Orthorhombic Ta6V3Fe3C2 from first principles

The starting structure is Materials Project mp-1218173.

Method
VASP relaxed the atoms and the lattice in PBE, with PBE PAW potentials (C, V_pv, Fe_pv, Ta_pv), a 520 eV cutoff, Gaussian smearing of 0.1 eV and 5×5×5 k-points along the computed cell's own vectors. The spins are collinear and spin–orbit coupling is left out, so no moment has an orbital part. An atom's moment is the part within a sphere round it, so the atoms' moments needn't add up to the cell's. In a test, such moments on V to Ni lay typically 0.2 to 0.4 μB from measured ordered moments. In a test, a search of spin orders like the one below ended with antiparallel spins for three in four known antiferromagnets, and with parallel ones for seven in eight ferromagnets.

Computing times, on virtual CPUs of a shared Intel Xeon server
Method | k-points | Work | Runs | Total CPU time
PBE (VASP) | 5×5×5 | 1 cell of 28 atoms, relaxed | 5 | 17 h
A total includes any relaxation, mostly from another method's geometry, and further runs for band edges, spin states, other properties or references, whose cells and meshes can differ.

The PBE formation energy is against the pure elements, each relaxed by the same method, and has no fitted corrections. In a test on known compounds, such values lay typically 0.05 eV per atom from measured enthalpies, and over 0.18 in one case of ten. It doesn't show whether the crystal is stable against other compounds.

Structure
The crystal is orthorhombic, Imm2 (No. 44), with a = 8.135 Å, b = 8.190 Å, c = 11.543 Å. These and the sites are of the conventional cell, and the computed one has 28 atoms.

Element | Site | Position | Spin moment in PBE (μB)
C | 4c | 0.2472, 0, 0.2495 | 0.00
C | 4d | 0, 0.2507, 0.4991 | 0.00
V | 4d | 0, 0.1560, 0.8014 | −0.15
V | 4c | 0.3409, 0, 0.5451 | −0.03
V | 4d | 0, 0.3434, 0.2041 | −0.08
Fe | 4c | 0.2470, 0, 0.7510 | 0.67
Fe | 4d | 0, 0.2496, 0.0019 | 1.00
Fe | 4c | 0.1593, 0, 0.9576 | 1.80
Ta | 2a | 0, 0, 0.1790 | −0.05
Ta | 2a | 0, 0, 0.5662 | 0.00
Ta | 8e | 0.1911, 0.1921, 0.3738 | −0.02
Ta | 2b | 1/2, 0, 0.3123 | −0.02
Ta | 2b | 0, 1/2, 0.4328 | −0.07
Ta | 8e | 0.3100, 0.1889, 0.1238 | −0.06

Results
Net spin moment of the 28-atom cell: PBE gives 5.48 μB
Formation energy: PBE gives −0.333 eV/atom
Volume: PBE gives 13.73 Å³ per atom

In PBE the state given has antiparallel spins that don't cancel, and no gap or one of under 0.1 eV. Its spins started with sizes of 2.5 μB on V and 3 μB on Fe. The crystal was first relaxed from a start with parallel spins, and two other patterns of signs were then tried at that geometry. The first state is the one given. The nearest other had no atom with a moment of 0.1 μB or more, with a net moment of 0.01 μB for this cell, and lay 64 meV per atom of Fe above it. An order that wasn't tried may lie lower. The relaxation kept the symmetry of the atoms and their starting spins. Any distortions of under 0.02 Å were then averaged out.